Rb2OsRuF12 (C2)

Rb2OsRuF12 was built from NaRuF6 (P312) by replacing 50% of the Ru by Os in an ordered pattern, then replacing Na by Rb.

Method
VASP relaxed the cell in PBEsol, with PBE PAW potentials (F, Rb_sv, Ru_pv, Os), a 520 eV cutoff, Gaussian smearing of 0.1 eV. A copy was also relaxed with the machine-learned potential SevenNet-0.

Computing times, on virtual CPUs of a shared Intel Xeon server
Method | k-points | One run
PBEsol (VASP) | 6×4×4 | 3.3 min on 12 CPUs
r2SCAN (VASP) | 6×4×4 | 10 min on 12 CPUs
SevenNet-0 | n/a | under 1 s on 1 CPU
One run is the wall time to compute the 16-atom cell from scratch, at fixed geometry with those k-points, plus any analysis of its bands, orbitals and charges, which differs between methods.

A review of the runs doubts the formation energy and band gap from PBEsol (VASP) and r2SCAN (VASP), as a missing or small moment may come from starting with too little spin, or none.

Structure
{"space_group": "C2 (No. 5)", "abc_angstrom": [12.65, 9.889, 5.957], "angles": [90, 117.18, 90], "sites": [["F", "4c", 0.4011, 0.964, 0.0304], ["F", "4c", 0.4024, 0.4362, 0.5329], ["F", "4c", 0.0944, 0.5979, 0.3543], ["F", "4c", 0.0966, 0.0699, 0.8511], ["F", "4c", 0.4006, 0.2331, 0.0291], ["F", "4c", 0.0969, 0.2044, 0.4661], ["Rb", "4c", 0.239, 0.2433, 0.2323], ["Os", "2a", 0, 0.5992, 0], ["Ru", "2b", 0, 0.0697, 0.5]]}

Rb has 6 F at 2.76 to 2.81 Å; Os has 6 F at 1.89 to 1.90 Å; Ru has 6 F at 1.88 Å.

Stability
At 0 K, SevenNet-0 finds a vibration that is very soft or unstable.

Properties
Formation energy (eV/atom): PBEsol gives −2.009, SevenNet-0 gives −2.094
Volume per atom (Å³): PBEsol gives 20.72, SevenNet-0 gives 21.69

It has no band gap in PBEsol.